Tetragonal Sn2ZnS3 from first principles

This crystal was modelled from Sn2HgS3 (Imm2) by replacing Hg by Zn.

We optimised the atoms and lattice with plane-wave rVV10 in the DFT code, keeping the symmetry. For comparison we relaxed it with r2SCAN+rVV10.

Computing times, on virtual CPUs of a shared AMD EPYC server
Method | k-points | One run
rVV10 | 10×10×10 | 55 s on 1 CPU
r2SCAN+rVV10 | 10×10×10 | 40 s on 1 CPU
HSE06 | 10×10×10 | 43 s on 16 CPUs
One run is the wall time to compute the 6-atom cell from scratch, at fixed geometry with those k-points, plus any analysis of its bands, orbitals and charges, which differs between methods.

A machine-learned potential finds that this structure, once disturbed, distorts and gains at least 72 meV per atom. The formation energy's elemental references include the S8 molecule. The density of states is a broadened average over interpolated bands, and can be 20% or more from the value at the Fermi level itself. The geometry comes from the rVV10 functional, which tends to make lattice constants too large, by up to about 3%.

Property | Method and value
Formation energy (eV/atom) | rVV10 gives −0.571, r2SCAN+rVV10 gives −0.553
Volume per atom (Å³) | rVV10 gives 23.77, r2SCAN+rVV10 gives 22.76
Density of states at E_F (states/eV per atom) | rVV10 gives 0.08, r2SCAN+rVV10 gives 0.07
Highest phonon at Γ (cm⁻¹) | rVV10 gives 302, r2SCAN+rVV10 gives 331

It has no band gap in rVV10.

At 0 K, rVV10 finds it unstable against strain.

The crystal is tetragonal (I4/mmm). Its primitive cell in JSON:
{"lattice_angstrom": [[-4.1155, 0.0, 0.0], [0.0, 0.0, -4.1155], [2.0577, -8.4211, -2.0577]], "species": ["S", "S", "S", "Sn", "Sn", "Zn"], "fractional": [[0.5, 0.5831, 0.0], [0.8608, 0.2223, 0.7216], [0.1392, 0.9439, 0.2784], [0.6562, 0.4269, 0.3125], [0.3438, 0.7394, 0.6875], [0.0, 0.0831, 0.0]]}